Crystal record: Ir2Pb (Pnma)

This crystal was derived from Rh2Sn (Pnma) by replacing Rh by Ir, then replacing Sn by Pb.

Structure relaxed by r2SCAN in a DFT program. Relaxed separately: the hybrid HSE06 and PBEsol.

Computing times, on virtual CPUs of a shared AMD EPYC server
Method | k-points | One run
r2SCAN | 6×8×4 | 2.1 min on 1 CPU
PBEsol | 6×8×4 | 77 s on 1 CPU
r2SCAN+SOC | 6×8×4 | 1.8 min on 4 CPUs
HSE06 | 6×8×4 | 2.2 min on 8 CPUs
One run is the wall time to compute the 12-atom cell from scratch, at fixed geometry with those k-points, plus any analysis of its bands, orbitals and charges, which differs between methods.

A machine-learned potential finds that this structure, once disturbed, distorts and gains at least 101 meV per atom. HSE06 tends to make a metal's bands too wide and its moments too large, so a GGA is often nearer to measurement. The density of states is a broadened average over interpolated bands, and can be 20% or more from the value at the Fermi level itself.

The crystal is orthorhombic (Pnma). Its primitive cell in extended XYZ format, in Å:
12
Lattice="6.0513 0 0 0 4.1459 0 0 0 8.2447" pbc="T T T"
Ir 3.658 1.036 6.083
Ir 2.393 3.109 2.162
Ir 5.419 3.109 1.96
Ir 0.632 1.036 6.284
Ir 3.667 1.036 0.677
Ir 2.384 3.109 7.568
Ir 5.41 3.109 4.799
Ir 0.641 1.036 3.446
Pb 3.97 1.036 3.352
Pb 2.082 3.109 4.893
Pb 5.107 3.109 7.474
Pb 0.944 1.036 0.771

Property | r2SCAN | HSE06 | PBEsol
Formation energy (eV/atom) | 0.508 | 0.413 | 0.546
Volume per atom (Å³) | 17.24 | 16.80 | 16.92
Bulk modulus (GPa) | 172 | n/a | 185
Density of states within 0.4 eV of E_F (states/eV per atom) | 0.63 | 0.37 | 0.68
Shear modulus (GPa) | 49 | n/a | 52
Debye temperature from elasticity (K) | 209 | n/a | 215

It has no band gap in r2SCAN, and the states at the Fermi level are mainly Ir d. It has none in HSE06 either. The machine-learned potential SevenNet-0 has no result, as it relaxes the crystal to another structure.

At 0 K, PBEsol finds no imaginary vibration at the zone centre. In r2SCAN it is unstable against its elements.